Crystal record: ScBN2 (Aem2)

This crystal was modelled from AlBN2 (Aem2; itself made from BN by substitution) by replacing Al by Sc.

How was it computed?
r2SCAN+rVV10: meta-GGA DFT (VASP), gave the structure

Computing times, on virtual CPUs of a shared Intel Xeon server
Method | k-points | One run
r2SCAN+rVV10 (VASP) | 6×10×10 | 5.4 min on 1 CPU
r2SCAN+rVV10 (VASP, second run) | 6×10×10 | 5.6 min on 1 CPU
One run is the wall time to compute the 8-atom cell from scratch, at fixed geometry with those k-points, plus any analysis of its bands, orbitals and charges, which differs between methods.

The cell's proportions changed by 36% as it relaxed. A machine-learned potential finds that this structure, once disturbed, distorts and gains at least 44 meV per atom. The density of states is a broadened average over interpolated bands, and can be 20% or more from the value at the Fermi level itself.

Where are the atoms?
The crystal is orthorhombic (Aem2). Its primitive cell in fractional coordinates:
a, b, c = 6.635, 3.431, 3.431 Å; α, β, γ = 94.24°, 90°, 90°
B 0.8949 0.9871 0.4871
B 0.1051 0.4871 0.9871
N 0.9405 0.2851 0.7851
N 0.0595 0.7851 0.2851
N 0.3327 0.4321 0.9321
N 0.6673 0.9321 0.4321
Sc 0.3379 0.9622 0.4622
Sc 0.6621 0.4622 0.9622

What does the calculation predict?
Formation energy (eV/atom): r2SCAN+rVV10 gives −1.454
Volume per atom (Å³): r2SCAN+rVV10 gives 9.73
Density of states at E_F (states/eV per atom): r2SCAN+rVV10 gives 0.03

It has no band gap in r2SCAN+rVV10, and the states at the Fermi level are mainly N p and Sc d.